Relaxed structures: ScNi2Si

In ScNi2Si, every Sc atom was replaced by Ca or Ti. Each began in the structure of ScNi2Si, and the atoms and the lattice relaxed within its symmetry.

ScNi2Si (P63/mmc), relaxed in AM05 (Quantum ESPRESSO):
{"group": "P6_3/mmc", "cell": {"a": 3.901, "c": 8.106}, "sites": [["Ni", "4f", "1/3", "2/3", 0.577], ["Sc", "2c", "1/3", "2/3", 0.25], ["Si", "2a", 0, 0, 0]]}

ScNi2Si (P63/mmc), relaxed in SCAN (VASP):
{"group": "P6_3/mmc", "cell": {"a": 3.888, "c": 8.226}, "sites": [["Ni", "4f", "1/3", "2/3", 0.5757], ["Sc", "2c", "1/3", "2/3", 0.25], ["Si", "2a", 0, 0, 0]]}

ScNi2Si (P63/mmc), relaxed in r2SCAN-L (VASP):
{"group": "P6_3/mmc", "cell": {"a": 3.921, "c": 8.238}, "sites": [["Ni", "4f", "1/3", "2/3", 0.5761], ["Sc", "2c", "1/3", "2/3", 0.25], ["Si", "2a", 0, 0, 0]]}

CaNi2Si (P63/mmc), relaxed in r2SCAN (our DFT code):
{"group": "P6_3/mmc", "cell": {"a": 3.963, "c": 9.829}, "sites": [["Ca", "2c", "1/3", "2/3", 0.25], ["Ni", "4f", "1/3", "2/3", 0.5383], ["Si", "2a", 0, 0, 0]]}

CaNi2Si (P63/mmc), relaxed in AM05 (Quantum ESPRESSO):
{"group": "P6_3/mmc", "cell": {"a": 3.946, "c": 9.741}, "sites": [["Ca", "2c", "1/3", "2/3", 0.25], ["Ni", "4f", "1/3", "2/3", 0.54], ["Si", "2a", 0, 0, 0]]}

CaNi2Si (P63/mmc), relaxed in SCAN (VASP):
{"group": "P6_3/mmc", "cell": {"a": 3.935, "c": 9.88}, "sites": [["Ca", "2c", "1/3", "2/3", 0.25], ["Ni", "4f", "1/3", "2/3", 0.5387], ["Si", "2a", 0, 0, 0]]}

CaNi2Si (P63/mmc), relaxed in r2SCAN-L (VASP):
{"group": "P6_3/mmc", "cell": {"a": 3.974, "c": 9.799}, "sites": [["Ca", "2c", "1/3", "2/3", 0.25], ["Ni", "4f", "1/3", "2/3", 0.5399], ["Si", "2a", 0, 0, 0]]}

TiNi2Si (P63/mmc), relaxed in PBEsol (our DFT code):
{"group": "P6_3/mmc", "cell": {"a": 3.857, "c": 7.593}, "sites": [["Ni", "4f", "1/3", "2/3", 0.5845], ["Si", "2a", 0, 0, 0], ["Ti", "2c", "1/3", "2/3", 0.25]]}

TiNi2Si (P63/mmc), relaxed in AM05 (Quantum ESPRESSO):
{"group": "P6_3/mmc", "cell": {"a": 3.853, "c": 7.579}, "sites": [["Ni", "4f", "1/3", "2/3", 0.5844], ["Si", "2a", 0, 0, 0], ["Ti", "2c", "1/3", "2/3", 0.25]]}

TiNi2Si (P63/mmc), relaxed in SCAN (VASP):
{"group": "P6_3/mmc", "cell": {"a": 3.844, "c": 7.627}, "sites": [["Ni", "4f", "1/3", "2/3", 0.5844], ["Si", "2a", 0, 0, 0], ["Ti", "2c", "1/3", "2/3", 0.25]]}

TiNi2Si (P63/mmc), relaxed in r2SCAN-L (VASP):
{"group": "P6_3/mmc", "cell": {"a": 3.876, "c": 7.675}, "sites": [["Ni", "4f", "1/3", "2/3", 0.5846], ["Si", "2a", 0, 0, 0], ["Ti", "2c", "1/3", "2/3", 0.25]]}

TiNi2Si (P63/mmc), held on the lattice of ScNi2Si, relaxed in r2SCAN (our DFT code):
{"group": "P6_3/mmc", "cell": {"a": 3.908, "c": 8.235}, "sites": [["Ni", "4f", "1/3", "2/3", 0.5842], ["Si", "2a", 0, 0, 0], ["Ti", "2c", "1/3", "2/3", 0.25]]}

TiNi2Si (P63/mmc), held on the lattice of ScNi2Si, relaxed in PBEsol (our DFT code):
{"group": "P6_3/mmc", "cell": {"a": 3.903, "c": 8.125}, "sites": [["Ni", "4f", "1/3", "2/3", 0.5846], ["Si", "2a", 0, 0, 0], ["Ti", "2c", "1/3", "2/3", 0.25]]}

TiNi2Si (P63/mmc), held on the lattice of ScNi2Si, relaxed in AM05 (Quantum ESPRESSO):
{"group": "P6_3/mmc", "cell": {"a": 3.901, "c": 8.107}, "sites": [["Ni", "4f", "1/3", "2/3", 0.5844], ["Si", "2a", 0, 0, 0], ["Ti", "2c", "1/3", "2/3", 0.25]]}

TiNi2Si (P63/mmc), held on the lattice of ScNi2Si, relaxed in SCAN (VASP):
{"group": "P6_3/mmc", "cell": {"a": 3.888, "c": 8.226}, "sites": [["Ni", "4f", "1/3", "2/3", 0.5842], ["Si", "2a", 0, 0, 0], ["Ti", "2c", "1/3", "2/3", 0.25]]}

TiNi2Si (P63/mmc), held on the lattice of ScNi2Si, relaxed in r2SCAN-L (VASP):
{"group": "P6_3/mmc", "cell": {"a": 3.92, "c": 8.239}, "sites": [["Ni", "4f", "1/3", "2/3", 0.5851], ["Si", "2a", 0, 0, 0], ["Ti", "2c", "1/3", "2/3", 0.25]]}
